CuPSe2 (R3m)

The starting structure is that of CuAsSe2 (R3m), with As replaced by P.

We optimised the atoms and lattice with plane-wave PBE in Quantum ESPRESSO, keeping the symmetry. For comparison we relaxed it with the machine-learned potential SevenNet-0.

Computing times, on virtual CPUs of a shared server
Method | k-points | One run
PBE (Quantum ESPRESSO) | 9×9×9 | 2.5 min on 2 CPUs
TPSS (VASP) | 9×9×9 | not given
SevenNet-0 | n/a | under 1 s on 1 CPU
One run is the wall time to compute the 4-atom cell from scratch, at fixed geometry with those k-points, plus any analysis of its bands, orbitals and charges, which differs between methods.

A machine-learned potential finds that this structure, once disturbed, distorts and gains at least 60 meV per atom. The density of states is a broadened average over interpolated bands, and can be 20% or more from the value at the Fermi level itself. The orbitals' densities at the program's own Fermi level add up to more than the PBE density of states. Two such values in three are over 10% too low, and some by half. The formation energy's elemental references include orthorhombic P.

{"space_group": "R3m (No. 160, hexagonal axes)", "abc_angstrom": [4.257, 4.257, 17.178], "angles": [90, 90, 120], "sites": [["P", "3a", 0, 0, 0.0044], ["Cu", "3a", 0, 0, 0.5073], ["Se", "3a", 0, 0, 0.872], ["Se", "3a", 0, 0, 0.3653]]}

Property | PBE | SevenNet-0
Formation energy (eV/atom) | 0.022 | 0.028
Volume per atom (Å³) | 22.47 | 22.80
Density of states at E_F (states/eV per atom) | 0.10 | n/a

It has no band gap in PBE, and the states at the Fermi level are mainly P p and Se p.

At 0 K, SevenNet-0 finds it unstable against strain. In PBE it is unstable against its elements.